Relaxed structures: MgYNi4

A uniaxial stress strained MgYNi4 along [110]. Positive strain is tensile. The atoms and the rest of the lattice relaxed, so that the only stress is the imposed one.

MgYNi4 (F-43m), relaxed in r2SCAN (VASP):
{"group": "F-43m", "cell": {"a": 6.941}, "sites": [["Mg", "4c", 0.25, 0.25, 0.25], ["Ni", "16e", 0.1236, 0.1236, 0.6236], ["Y", "4a", 0, 0, 0]]}

MgYNi4 (F-43m), -2% uniaxial strain along [110], relaxed in r2SCAN (VASP):
{"group": "Imm2", "cell": {"a": 4.81, "b": 4.926, "c": 6.998}, "sites": [["Mg", "2b", 0, 0.5, 0.7529], ["Ni", "4c", 0.2474, 0, 0.6235], ["Ni", "4d", 0, 0.2464, 0.3753], ["Y", "2a", 0, 0, 0.9995]]}

MgYNi4 (F-43m), -2% uniaxial strain along [110], relaxed in PBEsol (VASP):
{"group": "Imm2", "cell": {"a": 4.784, "b": 4.899, "c": 6.962}, "sites": [["Mg", "2b", 0, 0.5, 0.7527], ["Ni", "4c", 0.2478, 0, 0.6237], ["Ni", "4d", 0, 0.247, 0.3752], ["Y", "2a", 0, 0, 0.9995]]}

MgYNi4 (F-43m), -1% uniaxial strain along [110], relaxed in r2SCAN (VASP):
{"group": "Imm2", "cell": {"a": 4.859, "b": 4.917, "c": 6.969}, "sites": [["Mg", "2b", 0, 0.5, 0.2486], ["Ni", "4c", 0.2473, 0, 0.3764], ["Ni", "4d", 0, 0.2468, 0.6241], ["Y", "2a", 0, 0, 0.0003]]}

MgYNi4 (F-43m), -1% uniaxial strain along [110], relaxed in PBEsol (VASP):
{"group": "Imm2", "cell": {"a": 4.832, "b": 4.89, "c": 6.932}, "sites": [["Mg", "2b", 0, 0.5, 0.2487], ["Ni", "4c", 0.2478, 0, 0.3762], ["Ni", "4d", 0, 0.2474, 0.6243], ["Y", "2a", 0, 0, 0.0003]]}

MgYNi4 (F-43m), +1% uniaxial strain along [110], relaxed in r2SCAN (VASP):
{"group": "Imm2", "cell": {"a": 4.899, "b": 4.957, "c": 6.913}, "sites": [["Mg", "2b", 0, 0.5, 0.2486], ["Ni", "4c", 0.2477, 0, 0.3768], ["Ni", "4d", 0, 0.2472, 0.6237], ["Y", "2a", 0, 0, 0.0003]]}

MgYNi4 (F-43m), +1% uniaxial strain along [110], relaxed in PBEsol (VASP):
{"group": "Imm2", "cell": {"a": 4.873, "b": 4.93, "c": 6.876}, "sites": [["Mg", "2b", 0, 0.5, 0.7513], ["Ni", "4c", 0.2481, 0, 0.6235], ["Ni", "4d", 0, 0.2477, 0.3761], ["Y", "2a", 0, 0, 0.9997]]}

MgYNi4 (F-43m), +2% uniaxial strain along [110], relaxed in r2SCAN (VASP):
{"group": "Imm2", "cell": {"a": 4.89, "b": 5.006, "c": 6.886}, "sites": [["Mg", "2b", 0, 0.5, 0.7527], ["Ni", "4c", 0.2481, 0, 0.6227], ["Ni", "4d", 0, 0.2472, 0.3762], ["Y", "2a", 0, 0, 0.9994]]}

MgYNi4 (F-43m), +2% uniaxial strain along [110], relaxed in PBEsol (VASP):
{"group": "Imm2", "cell": {"a": 4.865, "b": 4.979, "c": 6.848}, "sites": [["Mg", "2b", 0, 0.5, 0.2475], ["Ni", "4c", 0.2485, 0, 0.3769], ["Ni", "4d", 0, 0.2477, 0.624], ["Y", "2a", 0, 0, 0.0006]]}

MgYNi4 (F-43m), +2% uniaxial strain along [110], other dimensions held, relaxed in r2SCAN (VASP):
{"group": "Imm2", "cell": {"a": 4.908, "b": 5.006, "c": 6.941}, "sites": [["Mg", "2b", 0, 0.5, 0.7524], ["Ni", "4c", 0.2479, 0, 0.6229], ["Ni", "4d", 0, 0.247, 0.3762], ["Y", "2a", 0, 0, 0.9995]]}
